TiTa3W2N6 (P3m1)

The starting structure is that of WN (P-6m2), with 1/2 of the W replaced by Ta and 1/6 of the W replaced by Ti in one ordered arrangement.

VASP relaxed the cell in r2SCAN, with PBE PAW potentials (N, Ti_sv, Ta_pv, W_sv), a 520 eV cutoff, Gaussian smearing of 0.1 eV. That geometry also served for all-electron LDA (VWN) (FLEUR). A copy was also relaxed with the machine-learned potential SevenNet-l3i5 and WC (GPAW).

Computing times, on virtual CPUs of a shared AMD EPYC server
Method | k-points | One run
r2SCAN (VASP) | 14×14×2 | not given
r2SCAN (GPAW) | 14×14×2 | 6.7 min on 8 CPUs
WC (GPAW) | 14×14×2 | 3.6 min on 8 CPUs
LDA (VWN) (FLEUR) | 14×14×2 | not given
r2SCAN+SOC (VASP) | 14×14×2 | not given
v2-sregTM (VASP) | 14×14×2 | not given
SCAN (GPAW) | 14×14×2 | 6.3 min on 8 CPUs
HSE06 (VASP) | 8×8×1 | not given
SevenNet-l3i5 | n/a | under 1 s on 1 CPU
PBEsol+DMFT (w2dynamics) | 14×14×2 | not given
One run is the wall time to compute the 12-atom cell from scratch, at fixed geometry with those k-points, plus any analysis of its bands, orbitals and charges, which differs between methods. DMFT's k-points and times are for primitive cells, which can have fewer atoms, and one run covers its bands and all the iterations of its loop.

r2SCAN tends to overstate a metal's moments. The density of states is a broadened average over interpolated bands, and can be 20% or more from the value at the Fermi level itself. The spins were started parallel, and another order may lie lower.

The crystal is trigonal (P3m1). Its primitive cell in POSCAR format:
TiTa3W2N6
1.0
2.9168 0 0
-1.4584 2.526 0
0 0 17.0626
N Ti Ta W
6 1 3 2
Direct
0.6667 0.3333 0.9982
0.6667 0.3333 0.167
0.6667 0.3333 0.3361
0.6667 0.3333 0.5007
0.6667 0.3333 0.6647
0.6667 0.3333 0.8331
0 0 0.9163
0 0 0.0799
0 0 0.25
0 0 0.7523
0 0 0.4185
0 0 0.5834

Method | Formation energy (eV/atom) | Bulk modulus (GPa) | Density of states within 0.4 eV of E_F (states/eV per atom)
r2SCAN | −1.013 | n/a | 0.32
SevenNet-l3i5 | −0.891 | 252 | n/a
WC | −1.013 | n/a | 0.37
LDA (VWN) | n/a | n/a | 0.38

At 0 K, SevenNet-l3i5 finds it unstable, with imaginary vibration in a supercell of 48 atoms (down to 68i cm⁻¹).